Ca4SeS5 (Cm)

Ca4SeS5 was derived from Ba2Se3 (Cmc21) by replacing 83.3% of the Se by S in an ordered pattern, then replacing Ba by Ca.

Method
Our DFT code relaxed the cell in r2SCAN, with our DFT code's soft PAW datasets, plane waves to 500 eV, Gaussian smearing of 0.02 eV. That geometry also served for the hybrid HSE06 (VASP). A copy was also relaxed with PBEsol (our DFT code).

Computing times, on virtual CPUs of a shared Intel Xeon server
Method | k-points | One run
r2SCAN (our DFT code) | 4×4×3 | 1.7 min on 1 CPU
PBEsol (our DFT code) | 4×4×3 | 58 s on 1 CPU
OFR2 (VASP) | 4×4×3 | not given
HSE06 (VASP) | 2×2×2 | not given
One run is the wall time to compute the 10-atom cell from scratch, at fixed geometry with those k-points, plus any analysis of its bands, orbitals and charges, which differs between methods.

The formation energy's elemental references include the S8 molecule.

Structure
The crystal is monoclinic (Cm). Its primitive cell in POSCAR format:
Ca4SeS5
1.0
3.7286 -4.2418 -0.0301
3.7286 4.2418 0.0301
0 0.0606 7.2826
S Se Ca
5 1 4
Direct
0.9067 0.0933 0.8089
0.0934 0.9066 0.3039
0.7183 0.2817 0.255
0.2825 0.7175 0.7516
0.5351 0.4649 0.7376
0.4438 0.5562 0.2301
0.1091 0.3588 0.5033
0.8965 0.6268 0.9974
0.6412 0.8909 0.5033
0.3732 0.1035 0.9974

Properties
Property | r2SCAN | HSE06 | PBEsol
Band gap (eV) | 1.86 | 2.49 | 1.38
Formation energy (eV/atom) | −1.776 | n/a | −1.603
Volume per atom (Å³) | 23.03 | n/a | 21.97
Mean static permittivity | 22.7 | n/a | 28.1
Bulk modulus (GPa) | n/a | n/a | 50
Harmonic-mean hole mass (m_e) | 0.47 | n/a | 0.34

In r2SCAN the gap is direct; the valence edge is mainly S p; the conduction edge is mainly S p and Se p.

Stability
At 0 K, r2SCAN finds no imaginary vibration at the zone centre, though the machine-learned potential PET-OMAD-S finds a vibration that is very soft or unstable.